Relaxed structures: KSnFBr2

One point defect at a time was put into KSnFBr2: Br vacancy (5-fold site); F interstitial. The perfect cell has 30 atoms. Its lattice was held, and the atoms relaxed.

KSnFBr2 (P21/m), relaxed in r2SCAN+D3(BJ):
{"group": "P2_1/m", "cell": {"a": 7.808, "b": 4.246, "c": 8.639, "beta": 108.77}, "sites": [["Br", "2e", 0.1186, 0.25, 0.8695], ["Br", "2e", 0.45, 0.75, 0.2961], ["F", "2e", 0.1831, 0.75, 0.5942], ["K", "2e", 0.1656, 0.25, 0.3973], ["Sn", "2e", 0.3604, 0.75, 0.8298]]}

KSnFBr2 (P21/m), relaxed in rVV10:
{"group": "P2_1/m", "cell": {"a": 7.91, "b": 4.332, "c": 8.438, "beta": 107.9}, "sites": [["Br", "2e", 0.1178, 0.25, 0.8824], ["Br", "2e", 0.4493, 0.75, 0.2961], ["F", "2e", 0.1736, 0.75, 0.5853], ["K", "2e", 0.1637, 0.25, 0.3913], ["Sn", "2e", 0.3535, 0.75, 0.8296]]}

A neutral F interstitial in KSnFBr2 (P21/m), 30-atom cell, spin-polarized, relaxed in r2SCAN+D3(BJ):
31
Lattice="7.8077 -4.2461 0.0445 -2.8269 4.2461 8.1638 -7.8077 -8.4922 -0.0445" pbc="T T T"
Br -1.573 -3.852 0.675
Br -1.381 -11.164 0.925
Br -1.458 -7.418 1.066
Sn 5.215 -5.277 1.211
F -0.594 -1.239 1.153
Sn -3.549 -9.559 1.389
Sn -3.466 -5.518 1.459
Br 2.689 -7.703 2.188
Br 2.647 -3.168 2.354
Br -5.3 -7.262 2.551
K 0.18 -5.296 3.111
F -2.368 -1.062 3.241
F -2.781 -9.485 3.308
F -2.66 -5.371 3.312
K -0.01 -9.461 3.354
K 0.312 -1.065 3.424
F -0.287 -7.307 4.837
F -0.256 -3.227 4.775
K -2.995 -3.137 4.76
K -3.013 1.02 4.802
F -0.223 1.078 4.85
K -3.051 -7.386 4.991
Br -5.522 -1.153 5.533
Br -5.552 -5.139 5.736
Br 2.405 -1.024 5.844
Sn 0.431 -3.219 6.727
Sn -7.32 -3.105 6.702
Sn 0.447 1.095 6.797
Br -9.292 -5.26 6.877
Br -1.608 -5.201 7.042
Br -1.484 -1.073 7.03

A neutral F interstitial in KSnFBr2 (P21/m), 30-atom cell, spin-polarized, relaxed in rVV10:
31
Lattice="7.9081 -4.3322 0.1533 -2.7485 4.3322 7.978 -7.9081 -8.6644 -0.1533" pbc="T T T"
Br -1.585 -3.906 0.461
Br -1.376 -11.443 0.787
Br -1.379 -7.577 0.879
F -0.628 -1.319 1.158
Sn -3.498 -9.703 1.329
Sn 5.235 -5.396 1.335
Sn -3.464 -5.632 1.367
Br 2.772 -7.815 2.208
Br 2.721 -3.193 2.34
Br -5.339 -7.465 2.486
K 0.194 -5.381 2.942
K 0.053 -9.664 3.207
F -2.588 -5.466 3.249
F -2.681 -9.664 3.284
F -2.399 -1.07 3.304
K 0.328 -1.083 3.398
F -0.255 -7.461 4.64
F -0.245 -3.319 4.615
K -2.956 -3.224 4.729
F -0.235 1.127 4.711
K -2.984 1.066 4.761
K -2.993 -7.525 4.911
Br 2.379 -5.504 5.377
Br -5.526 -5.274 5.518
Br 2.527 -1.041 5.803
Sn -7.335 -3.165 6.431
Sn 0.54 -3.308 6.593
Br -9.322 -5.322 6.739
Sn 0.508 1.134 6.695
Br -1.522 -5.336 7.014
Br -1.4 -1.117 7.002
